Crystal record: H2As2ZrO6 (P-3m1)

H2As2ZrO6 was modelled from H2P2ZrO6 (P-3m1) by replacing P by As.

Method
HSE06+D3: hybrid DFT (VASP), gave the structure
r2SCAN+D3(BJ): meta-GGA DFT (our DFT code), relaxed for itself
RPA@r2SCAN: random-phase approximation (VASP), at the HSE06+D3 geometry

Computing times, on virtual CPUs of a shared AMD EPYC server
Method | k-points | One run
HSE06+D3 (VASP) | 3×3×3 | not given
r2SCAN+D3(BJ) (our DFT code) | 5×5×5 | 21 s on 1 CPU
OFR2 (VASP) | 5×5×5 | not given
r2SCAN (VASP) | 5×5×5 | not given
r2SCANh (our DFT code) | 3×3×3 | 38 s on 1 CPU
RPA@r2SCAN (VASP) | n/a | not given
HSE06+BSE (VASP) | 6×6×5 | not given
One run is the wall time to compute the 11-atom cell from scratch, at fixed geometry with those k-points, plus any analysis of its bands, orbitals and charges, which differs between methods. Semilocal runs correct the energies, forces and stresses of HSE06+D3 (VASP) for a coarse k-mesh, and a single run's time leaves them out. The time of a method with +BSE in its name includes its semilocal bands and screening, but not the run whose gap it borrows. The RPA's time for a cell covers about twenty starts of its program, on the primitive cell and several k-meshes, which count as one run.

A machine-learned potential finds that this structure, once disturbed, distorts and gains at least 24 meV per atom. The RPA's numerical error is about 5 meV per atom in a crystal with a clear gap and 15 in one without, or at times three times that, so it doesn't resolve smaller differences. HSE06+D3 (VASP): In tests on layered crystals, this functional mostly had a layer's own lattice within 1%, but put the layers 2 to 3% too far apart. The HSE06+D3 k-mesh is coarse, which can put its gap about 0.05 eV off.

Structure
The crystal is trigonal (P-3m1). Its primitive cell in POSCAR format:
H2As2ZrO6
1.0
5.6719 0 0
-2.8359 4.912 0
0 0 5.5097
H O As Zr
2 6 2 1
Direct
0.3333 0.6667 0.4191
0.6667 0.3333 0.5809
0.1713 0.8287 0.7831
0.8287 0.1713 0.2169
0.1713 0.3426 0.7831
0.8287 0.6574 0.2169
0.6574 0.8287 0.7831
0.3426 0.1713 0.2169
0.3333 0.6667 0.6904
0.6667 0.3333 0.3096
0 0 0

Properties
Band gap (eV): HSE06+D3 gives 6.07, r2SCAN+D3(BJ) gives 4.86
Formation energy (eV/atom): r2SCAN+D3(BJ) gives −1.675, RPA@r2SCAN gives −1.697
Volume per atom (Å³): HSE06+D3 gives 13.95, r2SCAN+D3(BJ) gives 13.38
Harmonic-mean hole mass (m_e): r2SCAN+D3(BJ) gives 1.98

In HSE06+D3 the gap is indirect; the valence edge is mainly O p. Excitons were added by the Bethe-Salpeter equation (HSE06+BSE, in VASP), on PBEsol bands moved rigidly to the gap of HSE06+D3. In tests, such excitons' binding energies lay up to 35% above those of published calculations. The ions are held still. In a polar crystal their screening weakens the real binding, at times severalfold if it is well under 1 eV. The equation's k-mesh and limited bands can put its refractive index 5% off, or 10% near the absorption edge. HSE06's gap is often 1 to 3 eV too narrow in a wide-gap crystal, and about 1 eV in a thin film, which puts the excitons too low by as much, and an index up to 15% too high. In HSE06+BSE, the lowest direct exciton's binding energy is 1.02 eV and the mean refractive index at 589 nm is 1.89. The binding energy counts from the smallest direct gap, and that exciton is dark or weak.

Stability
At 0 K, HSE06+D3 finds it unstable, with imaginary vibration at the zone centre (down to 79i cm⁻¹).